Relaxed structures: CuInO2

Hydrostatic pressure was applied to CuInO2. The atoms and the lattice relaxed at each pressure.

CuInO2 (P4mm), at 4 GPa, relaxed in PBE (VASP):
{"group": "P4mm", "cell": {"a": 3.955, "c": 3.08}, "sites": [["Cu", "1b", 0.5, 0.5, 0.139], ["In", "1a", 0, 0, 0.6758], ["O", "2c", 0, 0.5, 0.0926]]}

CuInO2 (P4mm), at 12 GPa, relaxed in PBE (VASP) (doubtful):
{"group": "P4mm", "cell": {"a": 3.909, "c": 2.956}, "sites": [["Cu", "1b", 0.5, 0.5, 0.1253], ["In", "1a", 0, 0, 0.6252], ["O", "2c", 0, 0.5, 0.1248]]}

CuInO2 (started in P4mm), at 16 GPa, relaxed in PBE (VASP):
{"group": "P4/mmm", "cell": {"a": 3.891, "c": 2.918}, "sites": [["Cu", "1c", 0.5, 0.5, 0], ["In", "1b", 0, 0, 0.5], ["O", "2f", 0, 0.5, 0]]}
